Tetragonal LiZrNiIn from first principles

LiZrNiIn was built from LiZrNiIn (F-43m) by rearranging the Zr and In atoms into a pattern of space group P4222.

How was it computed?
Structure relaxed by r2SCAN in our DFT code. Also run on that structure: the hybrid HSE06 (our DFT code). Relaxed separately: PBEsol (our DFT code).

Computing times, on virtual CPUs of a shared AMD EPYC server
Method | k-points | One run
r2SCAN (our DFT code) | 5×5×5 | 88 s on 1 CPU
r2SCAN (VASP) | 5×5×5 | not given
PBEsol (our DFT code) | 5×5×5 | 56 s on 1 CPU
r2SCAN (our DFT code, second run) | 5×5×5 | 79 s on 1 CPU
HSE06 (our DFT code) | 5×5×5 | 1.8 min on 8 CPUs
HISS+SOC (our DFT code) | 5×5×5 | 9.2 min on 16 CPUs
One run is the wall time to compute the 16-atom cell from scratch, at fixed geometry with those k-points, plus any analysis of its bands, orbitals and charges, which differs between methods.

The properties listed below are for a state with no moment on Ni. HSE06 tends to make a metal's bands too wide and its moments too large, so a GGA is often nearer to measurement. The density of states is a broadened average over interpolated bands, and can be 20% or more from the value at the Fermi level itself.

Where are the atoms?
The crystal is tetragonal (P4222). Its primitive cell in POSCAR format:
LiZrNiIn
1.0
0 -6.4224 0
0 0 6.4224
-6.4716 0 0
Li Ni Zr In
4 4 4 4
Direct
0.9854 0.9854 0
0.9854 0.5146 0.5
0.5146 0.9854 0.5
0.5146 0.5146 0
0.4804 0.4804 0.5
0.4804 0.0196 0
0.0196 0.4804 0
0.0196 0.0196 0.5
0.25 0.75 0.25
0.25 0.25 0.75
0.75 0.25 0.75
0.25 0.25 0.25
0.75 0.75 0.75
0.75 0.25 0.25
0.75 0.75 0.25
0.25 0.75 0.75

What does the calculation predict?
Property | Method and value
Formation energy (eV/atom) | r2SCAN gives −0.211, PBEsol gives −0.206
Volume per atom (Å³) | r2SCAN gives 16.68, PBEsol gives 16.27
Bulk modulus (GPa) | PBEsol gives 91
Density of states within 0.4 eV of E_F (states/eV per atom) | r2SCAN gives 0.55, HSE06 gives 0.37, PBEsol gives 0.66
Shear modulus (GPa) | PBEsol gives 40
Debye temperature from elasticity (K) | PBEsol gives 316

It has no band gap in r2SCAN, and the states at the Fermi level are mainly Zr d and Ni d. It has none in HSE06 or HISS+SOC either.

What is known of its stability?
At 0 K, PBEsol finds no imaginary vibration at the zone centre. In r2SCAN another ordering, of space group F-43m, lies 251 meV/atom lower.